Relaxed structures: MgTe

A uniaxial stress strained MgTe along [110]. Positive strain is tensile. The atoms and the rest of the lattice relaxed, so that the only stress is the imposed one.

MgTe (F-43m), relaxed in AM05 (SIESTA):
{"group": "F-43m", "cell": {"a": 6.509}, "sites": [["Mg", "4a", 0, 0, 0], ["Te", "4c", 0.25, 0.25, 0.25]]}

MgTe (F-43m), -2% uniaxial strain along [110], relaxed in r2SCAN (VASP):
{"group": "Imm2", "cell": {"a": 4.477, "b": 4.568, "c": 6.544}, "sites": [["Mg", "2a", 0, 0, 0.0019], ["Te", "2b", 0, 0.5, 0.2482]]}

MgTe (F-43m), -2% uniaxial strain along [110], relaxed in PBEsol (VASP):
{"group": "Imm2", "cell": {"a": 4.463, "b": 4.556, "c": 6.526}, "sites": [["Mg", "2a", 0, 0, 0.002], ["Te", "2b", 0, 0.5, 0.248]]}

MgTe (F-43m), -2% uniaxial strain along [110], relaxed in AM05 (SIESTA):
{"group": "Imm2", "cell": {"a": 4.511, "b": 4.607, "c": 6.588}, "sites": [["Mg", "2a", 0, 0, 0.0019], ["Te", "2b", 0, 0.5, 0.2481]]}

MgTe (F-43m), -1% uniaxial strain along [110], relaxed in r2SCAN (VASP):
{"group": "Imm2", "cell": {"a": 4.523, "b": 4.568, "c": 6.503}, "sites": [["Mg", "2a", 0, 0, 0.0009], ["Te", "2b", 0, 0.5, 0.2491]]}

MgTe (F-43m), -1% uniaxial strain along [110], relaxed in PBEsol (VASP):
{"group": "Imm2", "cell": {"a": 4.509, "b": 4.555, "c": 6.484}, "sites": [["Mg", "2a", 0, 0, 0.001], ["Te", "2b", 0, 0.5, 0.249]]}

MgTe (F-43m), -1% uniaxial strain along [110], relaxed in AM05 (SIESTA):
{"group": "Imm2", "cell": {"a": 4.557, "b": 4.606, "c": 6.548}, "sites": [["Mg", "2a", 0, 0, 0.0009], ["Te", "2b", 0, 0.5, 0.2491]]}

MgTe (F-43m), +1% uniaxial strain along [110], relaxed in r2SCAN (VASP):
{"group": "Imm2", "cell": {"a": 4.569, "b": 4.614, "c": 6.416}, "sites": [["Mg", "2a", 0, 0, 0.9991], ["Te", "2b", 0, 0.5, 0.7509]]}

MgTe (F-43m), +1% uniaxial strain along [110], relaxed in PBEsol (VASP):
{"group": "Imm2", "cell": {"a": 4.554, "b": 4.6, "c": 6.396}, "sites": [["Mg", "2a", 0, 0, 0.999], ["Te", "2b", 0, 0.5, 0.751]]}

MgTe (F-43m), +1% uniaxial strain along [110], relaxed in AM05 (SIESTA):
{"group": "Imm2", "cell": {"a": 4.602, "b": 4.649, "c": 6.468}, "sites": [["Mg", "2a", 0, 0, 0.9991], ["Te", "2b", 0, 0.5, 0.7509]]}

MgTe (F-43m), +2% uniaxial strain along [110], relaxed in r2SCAN (VASP):
{"group": "Imm2", "cell": {"a": 4.57, "b": 4.66, "c": 6.372}, "sites": [["Mg", "2a", 0, 0, 0.9981], ["Te", "2b", 0, 0.5, 0.7519]]}

MgTe (F-43m), +2% uniaxial strain along [110], relaxed in PBEsol (VASP):
{"group": "Imm2", "cell": {"a": 4.554, "b": 4.645, "c": 6.349}, "sites": [["Mg", "2a", 0, 0, 0.998], ["Te", "2b", 0, 0.5, 0.752]]}

MgTe (F-43m), +2% uniaxial strain along [110], relaxed in AM05 (SIESTA):
{"group": "Imm2", "cell": {"a": 4.601, "b": 4.695, "c": 6.428}, "sites": [["Mg", "2a", 0, 0, 0.9981], ["Te", "2b", 0, 0.5, 0.7519]]}

MgTe (F-43m), +2% uniaxial strain along [110], other dimensions held, relaxed in r2SCAN (VASP):
{"group": "Imm2", "cell": {"a": 4.568, "b": 4.66, "c": 6.46}, "sites": [["Mg", "2a", 0, 0, 0.9982], ["Te", "2b", 0, 0.5, 0.7518]]}

MgTe (F-43m), +2% uniaxial strain along [110], other dimensions held, relaxed in PBEsol (VASP):
{"group": "Imm2", "cell": {"a": 4.554, "b": 4.645, "c": 6.441}, "sites": [["Mg", "2a", 0, 0, 0.9981], ["Te", "2b", 0, 0.5, 0.7519]]}
